Monoclinic CaYScTe2Se2 from first principles

CaYScTe2Se2 was modelled from CaY2Te4 (P2/m) by replacing 50% of the Te by Se in an ordered pattern, then replacing 50% of the Y by Sc in an ordered pattern.

Method
Quantum ESPRESSO relaxed the cell in PBEsol, with GBRV 1.5 ultrasoft PBEsol pseudopotentials, cutoffs of 40 Ry for the orbitals and 320 Ry for the density, and Gaussian smearing of 0.02 eV. That geometry also served for the hybrid HSE06 (VASP). A copy was also relaxed with the machine-learned potential PET-OMat-S+D3(BJ).

Computing times, on virtual CPUs of a shared server
Method | k-points | One run
PBEsol (Quantum ESPRESSO) | 4×7×4 | 3.1 min on 2 CPUs
r2SCAN (GPAW) | 4×7×4 | not given
HSE06 (VASP) | 2×4×2 | not given
PET-OMat-S+D3(BJ) | n/a | under 1 s on 1 CPU
One run is the wall time to compute the 7-atom cell from scratch, at fixed geometry with those k-points, plus any analysis of its bands, orbitals and charges, which differs between methods.

Spin-orbit coupling is left out of the properties listed below, though the crystal holds Te.

Structure
data_CaYScTe2Se2
_symmetry_space_group_name_H-M 'P2/m'
_symmetry_Int_Tables_number 10
_cell_length_a 6.882
_cell_length_b 4.158
_cell_length_c 7.147
_cell_angle_alpha 90
_cell_angle_beta 102.64
_cell_angle_gamma 90
loop_
_atom_site_label
_atom_site_fract_x
_atom_site_fract_y
_atom_site_fract_z
Ca1 0.5 0 0.5
Sc1 0 0 0
Y1 0.5 0.5 0
Te1 0.2033 0.5 0.2623
Se1 0.7293 0 0.2116

Stability
At 0 K, PBEsol finds no imaginary vibration at the zone centre. Its PBEsol energy of mixing from CaY2Te2Se2 and CaSc2Te2Se2 in the P2/m structure is +7 meV/atom.

Properties
Method | Band gap (eV) | Formation energy (eV/atom) | Volume per atom (Å³) | Bulk modulus (GPa)
PBEsol | 0.46 | −1.619 | 28.51 | n/a
HSE06 | 1.30 | n/a | n/a | n/a
PET-OMat-S+D3(BJ) | n/a | −1.635 | 28.55 | 42

In PBEsol the gap is nearly direct; the valence edge is mainly Te p and Se p; the conduction edge is mainly Sc d, Y d and Ca d. RPBE in the program GPAW disagrees on the volume per atom, giving 31.24 Å³.